Relaxed structures: SnGeO2

In SnGeO2, every Ge atom was replaced by Zn or Cd. Each began in the structure of SnGeO2, and the atoms and the lattice relaxed within its symmetry.

SnZnO2 (R-3m), unstable to distortion according to a learned potential, relaxed in rev-vdW-DF2 (VASP):
{"group": "R-3m", "cell": {"a": 3.505, "c": 34.829}, "sites": [["O", "6c", 0, 0, 0.1889], ["O", "6c", 0, 0, 0.3653], ["Sn", "6c", 0, 0, 0.1204], ["Zn", "6c", 0, 0, 0.3026]]}
